Relaxed structures: B4PAs2Sb

Films of B4PAs2Sb with (010) faces were cut to different thicknesses. Each has the bulk's composition, and bare surfaces. Indices refer to the conventional cell of the ordered crystal (Cm). On the hexagonal axes of the simpler crystal in which P and Sb aren't told apart, (010) is of the type {11-20}. The in-plane lattice was held at the bulk's, and all atoms relaxed.

B4PAs2Sb (Cm), relaxed in PBEsol:
{"group": "Cm", "cell": {"a": 11.276, "b": 3.403, "c": 5.918, "beta": 99.9}, "sites": [["As", "2a", 0.0029, 0.5, 0.5082], ["As", "2a", 0.4964, 0.5, 0.9907], ["B", "2a", 0.0492, 0.5, 0.1834], ["B", "2a", 0.0726, 0, 0.6896], ["B", "2a", 0.3102, 0.5, 0.91], ["B", "2a", 0.3179, 0, 0.4686], ["P", "2a", 0.2509, 0, 0.748], ["Sb", "2a", 0.2499, 0.5, 0.2514]]}

The (010) surface of B4PAs2Sb (Cm), 3.4 Å film, relaxed in r2SCAN:
16
Lattice="5.9422 0.0003 0 -1.9469 11.153 0 0 0 14.7014" pbc="T T F"
Sb 3.153 8.487 5.947
As 3.097 0.229 6.444
As -0.797 5.555 6.421
P 1.148 2.886 6.778
B -1.031 7.492 6.93
B 2.846 10.446 7.003
B 0.858 4.708 7.237
B 2.739 2.022 7.313
B 1.765 7.598 7.389
B -0.116 10.285 7.464
B 3.819 4.869 7.698
B -0.058 1.915 7.771
P 0.175 8.463 7.924
As 2.123 5.806 8.257
As -1.771 11.132 8.28
Sb 4.126 2.91 8.754

The (010) surface of B4PAs2Sb (Cm), 3.4 Å film, relaxed in PBEsol:
16
Lattice="5.9176 0.0001 0 -1.9392 11.1082 0 0 0 14.7014" pbc="T T F"
Sb 3.146 8.463 5.953
As -0.79 5.533 6.395
As 3.088 0.23 6.454
P 1.143 2.873 6.775
B -1.033 7.455 6.934
B 2.834 10.4 7.028
B 0.848 4.688 7.233
B 2.725 2.014 7.323
B 1.755 7.569 7.378
B -0.122 10.242 7.468
B 3.803 4.846 7.674
B -0.064 1.901 7.767
P 0.173 8.427 7.927
As 2.118 5.784 8.247
As -1.759 11.087 8.307
Sb 4.115 2.909 8.749

The (010) surface of B4PAs2Sb (Cm), 5.1 Å film, relaxed in r2SCAN:
24
Lattice="5.9422 0.0003 0 -1.9469 11.153 0 0 0 16.4028" pbc="T T F"
Sb 3.003 8.347 6.145
As -0.81 5.607 6.314
As 0.919 11.141 6.342
P 1.03 2.834 6.417
B 2.669 1.964 6.789
B 2.771 10.463 6.838
B 0.943 4.707 6.882
B -0.963 7.54 6.895
As 0.092 0.076 8.201
B 0.297 2.171 8.201
Sb 4.107 2.906 8.201
B 4.174 5.157 8.201
As 2.161 5.699 8.201
B 1.971 7.755 8.201
P 0.147 8.415 8.201
B 0.067 10.396 8.201
B 0.943 4.707 9.521
B -0.963 7.54 9.508
B 2.669 1.964 9.613
B 2.771 10.463 9.565
P 1.03 2.834 9.985
As -0.81 5.607 10.089
As 0.919 11.141 10.061
Sb 3.003 8.347 10.258

The (010) surface of B4PAs2Sb (Cm), 5.1 Å film, relaxed in PBEsol:
24
Lattice="5.9176 0.0001 0 -1.9392 11.1082 0 0 0 16.4028" pbc="T T F"
Sb 2.98 8.302 6.155
As -0.802 5.574 6.309
P 1.036 2.845 6.425
As 0.908 11.086 6.356
B 2.639 1.938 6.854
B 2.748 10.399 6.885
B 0.929 4.69 6.952
B -0.992 7.48 6.959
As 0.097 0.079 8.201
B 0.342 2.178 8.201
Sb 4.11 2.913 8.201
B 4.191 5.195 8.201
As 2.168 5.701 8.201
B 1.977 7.754 8.201
P 0.143 8.379 8.201
B 0.082 10.357 8.201
B -0.992 7.48 9.443
B 2.639 1.938 9.549
B 0.929 4.69 9.451
B 2.748 10.399 9.517
P 1.036 2.845 9.977
As 0.908 11.086 10.047
As -0.802 5.574 10.094
Sb 2.98 8.302 10.248

The (010) surface of B4PAs2Sb (Cm), 6.8 Å film, relaxed in r2SCAN:
32
Lattice="5.9422 0.0003 0 -1.9469 11.153 0 0 0 18.1042" pbc="T T F"
Sb 3.009 8.357 6.139
P 0.996 2.804 6.441
As -0.864 5.606 6.359
As 0.943 11.124 6.374
B 2.658 1.955 6.794
B 0.885 4.674 6.908
B -0.981 7.545 6.941
B 2.803 10.465 6.87
B 1.92 7.691 8.128
As 0.109 0.075 8.207
B 0.23 2.137 8.177
Sb 4.057 2.865 8.171
B 4.05 5.084 8.165
As 2.065 5.639 8.194
P 0.121 8.397 8.249
B 0.076 10.382 8.198
As 3.039 0.063 9.91
P 1.094 2.821 9.855
B 1.049 4.805 9.906
As -0.864 5.652 9.897
B -0.743 7.714 9.927
Sb 3.083 8.442 9.933
B 3.076 10.661 9.939
B 2.894 2.115 9.976
B -0.008 1.969 11.163
B 3.777 4.889 11.234
B -0.088 10.25 11.196
B 1.684 7.531 11.31
As 0.109 0.03 11.745
As 1.916 5.548 11.73
P 0.023 8.38 11.663
Sb 3.982 2.78 11.965

The (010) surface of B4PAs2Sb (Cm), 6.8 Å film, relaxed in PBEsol:
32
Lattice="5.9176 0.0001 0 -1.9392 11.1082 0 0 0 18.1042" pbc="T T F"
Sb 2.987 8.312 6.168
P 0.991 2.796 6.435
As -0.861 5.585 6.355
As 0.933 11.069 6.393
B 2.641 1.943 6.805
B 0.881 4.655 6.916
B 2.787 10.414 6.895
B -0.983 7.509 6.967
B 1.911 7.664 8.147
As 0.116 0.077 8.212
B 0.238 2.133 8.167
Sb 4.046 2.86 8.163
B 4.039 5.079 8.163
As 2.059 5.62 8.197
B 0.077 10.337 8.214
P 0.119 8.366 8.267
P 1.089 2.812 9.837
As 3.029 0.066 9.907
B 1.047 4.783 9.891
As -0.854 5.631 9.892
B -0.732 7.687 9.937
Sb 3.077 8.415 9.941
B 3.07 10.633 9.942
B 2.881 2.11 9.957
B -0.013 1.955 11.137
B 3.757 4.86 11.209
B -0.089 10.209 11.188
B 1.672 7.498 11.299
As 0.108 0.031 11.749
As 1.902 5.515 11.711
P 0.021 8.35 11.67
Sb 3.957 2.758 11.936

The (010) surface of B4PAs2Sb (Cm), 8.5 Å film, relaxed in r2SCAN:
40
Lattice="5.9422 0.0003 0 -1.9469 11.153 0 0 0 19.8055" pbc="T T F"
Sb 3.002 8.353 6.111
As -0.868 5.59 6.356
As 0.914 11.11 6.358
P 0.963 2.78 6.476
B 2.632 1.933 6.781
B 0.875 4.653 6.92
B -0.997 7.53 6.929
B 2.775 10.459 6.856
Sb 4.041 2.859 8.133
B 1.922 7.69 8.107
As 0.079 0.068 8.203
B 0.205 2.137 8.235
B 4.066 5.084 8.191
As 2.077 5.637 8.183
P 0.113 8.396 8.226
B 0.054 10.377 8.197
As 2.953 0.006 9.903
B 2.859 2.075 9.903
P 1.075 2.814 9.903
B 1.082 4.822 9.903
As -0.849 5.656 9.903
B -0.73 7.723 9.903
Sb 3.05 8.401 9.903
B 3.017 10.623 9.903
As 0.079 0.068 11.603
B 0.205 2.137 11.57
B 4.066 5.084 11.615
As 2.077 5.637 11.623
P 0.113 8.396 11.579
B 0.054 10.377 11.608
Sb 4.041 2.859 11.672
B 1.922 7.69 11.698
B 0.875 4.653 12.885
B -0.997 7.53 12.877
B 2.775 10.459 12.95
B 2.632 1.933 13.024
P 0.963 2.78 13.33
As -0.868 5.59 13.449
As 0.914 11.11 13.448
Sb 3.002 8.353 13.695

The (010) surface of B4PAs2Sb (Cm), 8.5 Å film, relaxed in PBEsol:
40
Lattice="5.9176 0.0001 0 -1.9392 11.1082 0 0 0 19.8055" pbc="T T F"
Sb 2.982 8.312 6.133
As -0.869 5.564 6.363
As 0.905 11.056 6.372
P 0.951 2.767 6.483
B 2.614 1.919 6.805
B 0.866 4.63 6.941
B 2.758 10.41 6.88
B -1.002 7.495 6.951
Sb 4.03 2.852 8.138
B 1.913 7.663 8.118
As 0.086 0.069 8.209
B 0.214 2.133 8.244
B 4.054 5.074 8.197
As 2.071 5.619 8.19
P 0.112 8.365 8.235
B 0.057 10.335 8.207
As 2.943 0.005 9.903
B 2.851 2.066 9.903
P 1.074 2.81 9.903
B 1.081 4.804 9.903
As -0.839 5.637 9.903
B -0.723 7.696 9.903
Sb 3.041 8.367 9.903
B 3.008 10.584 9.903
As 0.086 0.069 11.597
B 0.214 2.133 11.562
B 4.054 5.074 11.608
As 2.071 5.619 11.615
P 0.112 8.365 11.571
B 0.057 10.335 11.598
Sb 4.03 2.852 11.667
B 1.913 7.663 11.688
B 0.866 4.63 12.865
B -1.002 7.495 12.854
B 2.758 10.41 12.925
B 2.614 1.919 13
P 0.951 2.767 13.322
As -0.869 5.564 13.443
As 0.905 11.056 13.434
Sb 2.982 8.312 13.673
